Relaxed structures: SbAs4

One point defect at a time was put into SbAs4: Sb vacancy; As-on-Sb antisite; As interstitial. The perfect cell has 30 atoms. Its lattice was held, and the atoms relaxed.

A neutral Sb vacancy in SbAs4 (C2/m), 30-atom cell, relaxed in PBE (VASP):
29
Lattice="3.8316 5.8988 -0.0802 -3.8316 5.8988 0.0802 -1.0282 0 16.2094" pbc="T T T"
Sb 2.523 5.899 0.791
Sb -1.432 4.297 0.882
Sb -1.432 7.501 0.882
As 0.452 1.981 2.698
As 0.558 5.899 2.698
As 0.452 9.816 2.698
As 1.43 3.907 4.124
As 1.43 7.89 4.124
As -2.519 5.899 4.185
As -0.464 3.927 5.83
As 3.312 5.899 5.772
As -0.464 7.87 5.83
As 0.42 1.962 7.243
As 0.432 5.899 7.243
As 0.42 9.835 7.243
As -1.439 1.975 8.982
As -1.429 5.899 8.983
As -1.439 9.822 8.982
As -0.501 3.944 10.373
As -0.501 7.854 10.373
As -4.43 5.899 10.48
As 1.31 5.899 12.039
As -2.353 4.011 12.124
As -2.353 7.787 12.124
As -1.513 2.018 13.469
As -1.513 9.779 13.469
As -1.533 5.899 13.624
Sb 0.326 3.785 15.261
Sb 0.326 8.013 15.261

A neutral As-on-Sb antisite in SbAs4 (C2/m), 30-atom cell, relaxed in PBE (VASP):
30
Lattice="3.8316 5.8988 -0.0802 -3.8316 5.8988 0.0802 -1.0282 0 16.2094" pbc="T T T"
Sb 2.521 5.899 0.827
Sb -1.377 3.999 0.877
Sb -1.377 7.799 0.877
As 0.475 1.964 2.725
As 0.524 5.899 2.722
As 0.475 9.833 2.725
As 1.415 3.925 4.13
As 1.415 7.872 4.13
As -2.458 5.899 4.21
As -0.476 3.934 5.841
As 3.331 5.899 5.766
As -0.476 7.864 5.841
As 0.414 1.968 7.248
As 0.414 9.83 7.248
As 0.421 5.899 7.256
As -1.461 1.975 8.966
As -1.456 5.899 8.976
As -1.461 9.823 8.966
As -0.554 3.94 10.386
As -4.396 5.899 10.434
As -0.554 7.857 10.386
As 1.392 5.899 11.977
As -2.437 3.926 12.111
As -2.437 7.872 12.111
As -1.497 1.955 13.458
As -1.497 9.842 13.458
As -1.574 5.899 13.577
Sb 0.335 3.924 15.255
Sb 0.335 7.874 15.255
As -3.404 5.899 15.407

A neutral As interstitial in SbAs4 (C2/m), 30-atom cell, relaxed in PBE (VASP):
31
Lattice="3.8316 5.8988 -0.0802 -3.8316 5.8988 0.0802 -1.0282 0 16.2094" pbc="T T T"
Sb -1.453 7.866 0.507
Sb 2.299 5.749 0.725
Sb -1.532 4.085 0.805
As 0.02 1.968 1.641
As 0.385 5.89 2.73
As 0.385 9.842 2.73
As 0.482 1.968 3.993
As 1.272 7.866 4.076
As 1.63 4.238 4.286
As -2.201 5.596 4.366
As -0.492 7.866 5.899
As -0.287 4.049 5.966
As -4.119 5.785 6.046
As 0.617 1.968 7.337
As 0.521 6.008 7.325
As 0.521 9.725 7.325
As -1.331 1.968 8.933
As -1.423 5.953 8.909
As -1.423 9.78 8.909
As -0.518 3.978 10.327
As -0.525 7.866 10.315
As -4.35 5.856 10.407
As 1.356 5.869 11.814
As -2.501 7.866 11.847
As -2.476 3.965 11.894
As -1.605 5.923 13.265
As -1.605 9.81 13.265
As -1.542 1.968 13.384
Sb 0.125 3.917 14.868
Sb -3.706 5.917 14.948
Sb 0.258 7.866 15.146
